Relaxed structures: MgV2O6

In MgV2O6, one V atom in 6 was replaced by Sc, Zn or Se. All runs used one cell of 27 atoms, in which the atoms and the lattice relaxed.

Sc substituting for V in MgV2O6 (C2/m), 1 in 6, spin-polarized, relaxed in PBEsol:
27
Lattice="1.3171 0 -7.54 4.8662 -4.8053 1.0242 -4.8662 -4.8053 -1.0242" pbc="T T T"
O 2.072 -4.805 -6.475
O -0.38 -6.469 -6.363
Mg 6.113 -4.805 -6.409
O -0.38 -3.141 -6.363
O 2.048 -8.044 -6.293
O 2.048 -1.566 -6.293
V -1.935 -6.444 -5.89
V -1.935 -3.167 -5.89
O 4.456 -4.805 -5.286
O -2.261 -4.805 -5.096
V 2.855 -4.805 -4.988
O 2.39 -6.366 -4.268
O 2.39 -3.245 -4.268
O -1.087 -6.68 -3.528
O -1.087 -2.93 -3.528
Sc -1.529 -4.805 -2.98
O 3.614 -4.805 -2.332
O -3.15 -4.805 -1.855
V 3.289 -6.377 -1.548
V 3.289 -3.233 -1.548
O 1.692 -6.49 -1.159
O -0.76 -4.805 -1.162
O 1.692 -3.12 -1.159
O -0.71 -8.047 -1.114
O -0.71 -1.563 -1.114
Mg -0.018 -6.405 -0.043
Mg -0.018 -3.206 -0.043

Sc substituting for V in MgV2O6 (C2/m), 1 in 6, spin-polarized, relaxed in r2SCAN:
27
Lattice="1.2521 0 -7.6003 4.8946 -4.7814 1.0793 -4.8946 -4.7814 -1.0793" pbc="T T T"
O -0.483 -6.402 -6.487
O 2.009 -4.781 -6.495
O -0.483 -3.161 -6.487
Mg 6.053 -4.781 -6.436
O 1.954 -8.015 -6.343
O 1.954 -1.548 -6.343
V -2.038 -6.4 -6.019
V -2.038 -3.163 -6.019
O 4.396 -4.781 -5.313
O -2.331 -4.781 -5.155
V 2.803 -4.781 -5.013
O 2.365 -6.353 -4.282
O 2.365 -3.21 -4.282
O -1.047 -6.651 -3.52
O -1.047 -2.912 -3.52
Sc -1.547 -4.781 -3.065
O 3.612 -4.781 -2.277
O -3.225 -4.781 -1.997
V 3.309 -6.356 -1.489
V 3.309 -3.207 -1.489
O -0.659 -4.781 -1.193
O -0.743 -7.996 -1.102
O 1.705 -6.513 -1.135
O 1.705 -3.05 -1.135
O -0.743 -1.567 -1.102
Mg 0.009 -6.402 -0.013
Mg 0.009 -3.16 -0.013

Zn substituting for V in MgV2O6 (C2/m), 1 in 6, spin-polarized, relaxed in PBEsol:
27
Lattice="1.4255 0 -7.2644 4.8401 -4.8567 0.9327 -4.8401 -4.8567 -0.9327" pbc="T T T"
O 2.146 -4.857 -6.285
Mg 6.201 -4.857 -6.233
O 2.165 -8.147 -6.052
O -0.231 -6.542 -6.068
O -0.231 -3.171 -6.068
O 2.165 -1.566 -6.052
V -1.771 -6.519 -5.552
V -1.771 -3.195 -5.552
O 4.538 -4.857 -5.127
O -2.188 -4.857 -4.837
V 2.946 -4.857 -4.797
O 2.471 -6.427 -4.103
O 2.471 -3.286 -4.103
O -1.099 -6.674 -3.43
O -1.099 -3.039 -3.43
Zn -1.491 -4.857 -2.911
O 3.616 -4.857 -2.355
V 3.25 -6.46 -1.621
O -2.936 -4.857 -1.551
V 3.25 -3.254 -1.621
O 1.664 -6.54 -1.198
O 1.664 -3.173 -1.198
O -0.701 -8.147 -1.113
O -0.701 -1.567 -1.113
O -0.945 -4.857 -1.049
Mg -0.005 -6.526 -0.042
Mg -0.005 -3.187 -0.042

Se substituting for V in MgV2O6 (C2/m), 1 in 6, spin-polarized, relaxed in PBEsol:
27
Lattice="1.7893 0 -6.8167 4.8577 -5.2016 0.6275 -4.8577 -5.2016 -0.6275" pbc="T T T"
Mg 1.798 -6.962 -6.798
Mg 1.798 -3.441 -6.798
O 2.698 -8.639 -5.846
O 2.671 -5.202 -5.808
O 2.698 -1.765 -5.846
O 0.307 -6.954 -5.43
O 0.307 -3.45 -5.43
V -1.271 -6.938 -5.038
V -1.271 -3.465 -5.038
O 5.162 -5.202 -4.831
O -1.677 -5.202 -4.598
V 3.59 -5.202 -4.4
O 3.194 -6.931 -3.848
O 3.194 -3.472 -3.848
O -1.398 -6.972 -2.973
O -1.398 -3.431 -2.973
Se -1.769 -5.202 -2.358
O 3.456 -5.202 -2.337
O -3.383 -5.202 -2.073
V 3.052 -6.906 -1.78
V 3.052 -3.497 -1.78
O 1.474 -6.917 -1.374
O 1.474 -3.487 -1.374
O -0.898 -8.687 -0.992
O -0.898 -1.716 -0.992
O -0.949 -5.202 -0.871
Mg -4.822 -5.202 -0.625

Se substituting for V in MgV2O6 (C2/m), 1 in 6, spin-polarized, relaxed in r2SCAN:
27
Lattice="1.727 0 -6.9127 4.7975 -5.1259 0.6648 -4.7975 -5.1259 -0.6648" pbc="T T T"
Mg 1.738 -6.854 -6.888
Mg 1.738 -3.398 -6.888
O 2.67 -8.497 -5.966
O 2.67 -1.755 -5.966
O 2.633 -5.126 -5.903
O 0.276 -6.844 -5.485
O 0.276 -3.408 -5.485
V -1.312 -6.833 -5.155
V -1.312 -3.419 -5.155
O 5.077 -5.126 -4.855
O -1.776 -5.126 -4.721
V 3.499 -5.126 -4.463
O 3.056 -6.834 -3.895
O 3.056 -3.418 -3.895
O -1.344 -6.86 -3.011
O -1.344 -3.392 -3.011
Se -1.721 -5.126 -2.363
O 3.494 -5.126 -2.341
O -3.33 -5.126 -2.124
V 3.021 -6.804 -1.772
V 3.021 -3.448 -1.772
O 1.435 -6.792 -1.415
O 1.435 -3.459 -1.415
O -0.924 -8.552 -0.987
O -0.924 -1.7 -0.987
O -0.971 -5.126 -0.86
Mg -4.758 -5.126 -0.668
